Relaxed structures: TiZr2TaSi4

In TiZr2TaSi4, every Ta atom was replaced by Nb, Hf or W. Each began in the structure of TiZr2TaSi4, and the atoms and the lattice relaxed within its symmetry.

TiZr2TaSi4 (Pmm2), unstable to distortion according to a learned potential, relaxed in PBEsol (VASP):
{"group": "Pmm2", "cell": {"a": 3.686, "b": 7.442, "c": 4.799}, "sites": [["Si", "2g", 0, 0.2449, 0.6078], ["Si", "2h", 0.5, 0.2631, 0.9935], ["Ta", "1c", 0.5, 0, 0.6122], ["Ti", "1b", 0, 0.5, 0.9914], ["Zr", "1a", 0, 0, 0.119], ["Zr", "1d", 0.5, 0.5, 0.4809]]}

TiZr2NbSi4 (Pmm2), unstable to distortion according to a learned potential, relaxed in PBEsol (VASP):
{"group": "Pmm2", "cell": {"a": 3.682, "b": 7.453, "c": 4.798}, "sites": [["Nb", "1c", 0.5, 0, 0.6113], ["Si", "2g", 0, 0.245, 0.6096], ["Si", "2h", 0.5, 0.2629, 0.993], ["Ti", "1b", 0, 0.5, 0.9914], ["Zr", "1a", 0, 0, 0.1179], ["Zr", "1d", 0.5, 0.5, 0.48]]}
